Orthorhombic Co2Rh2NiAg from first principles

This crystal was derived from Co4NiAg (Amm2; itself made from Co by substitution) by making a 1 + 1 superlattice of Co and Cu (100) planes (on the ordered crystal's own axes), then replacing Cu by Rh.

VASP relaxed the cell in PBEsol, with PBE PAW potentials (Co, Ni, Rh_pv, Ag), a 500 eV cutoff, Gaussian smearing of 0.1 eV. That geometry also served for r2SCAN (VASP). A copy was also relaxed with the machine-learned potential SevenNet-0.

Computing times, on virtual CPUs of a shared Intel Xeon server
Method | k-points | One run
PBEsol (VASP) | 9×10×10 | not given
r2SCAN (VASP) | 9×10×10 | not given
SevenNet-0 | n/a | under 1 s on 1 CPU
PBEsol+DMFT (w2dynamics) | 10×10×10 | 13 min on 16 CPUs
One run is the wall time to compute the 6-atom cell from scratch, at fixed geometry with those k-points, plus any analysis of its bands, orbitals and charges, which differs between methods. DMFT's k-points and times are for primitive cells, which can have fewer atoms, and one run covers its bands and all the iterations of its loop.

Bulk Co2Rh2NiAg was computed with parallel spins. At its relaxed geometry under PBEsol, one antiparallel start ends within 15 meV per magnetic atom, so the true order is left open.

data_Co2Rh2NiAg
_symmetry_space_group_name_H-M 'Amm2'
_symmetry_Int_Tables_number 38
_cell_length_a 3.601
_cell_length_b 3.758
_cell_length_c 11.202
_cell_angle_alpha 90
_cell_angle_beta 90
_cell_angle_gamma 90
loop_
_atom_site_label
_atom_site_fract_x
_atom_site_fract_y
_atom_site_fract_z
Rh1 0 0 0.0038
Co1 0.5 0 0.1633
Co2 0.5 0 0.83
Rh2 0 0 0.6636
Ni1 0.5 0 0.5051
Ag1 0 0 0.3343

Formation energy (eV/atom): PBEsol gives 0.221, SevenNet-0 gives 0.223
Spin moment per atom (μB): PBEsol gives 0.94, r2SCAN gives 1.12
Volume per atom (Å³): PBEsol gives 12.63, SevenNet-0 gives 13.42
Bulk modulus (GPa): SevenNet-0 gives 196

It has no band gap in PBEsol, and the states at the Fermi level are mainly Co d and Rh d. Dynamical mean-field theory (PBEsol+DMFT in w2dynamics; U = 7.3 eV and J = 0.88 eV on Co d; U = 8.5 eV and J = 0.93 eV on Ni d; U = 4.5 eV and J = 0.67 eV on Rh d) describes the paramagnet at 600 K. Such results depend on U and J. The paramagnet is a metal whose quasiparticles are damped, so its mass enhancement is rough. It has a mass enhancement of 2.7 and unscreened d moments of up to 1.4 μB.

At 0 K, SevenNet-0 finds it unstable, with imaginary vibration in a supercell of 48 atoms (down to 38i cm⁻¹). In PBEsol it is unstable against its elements.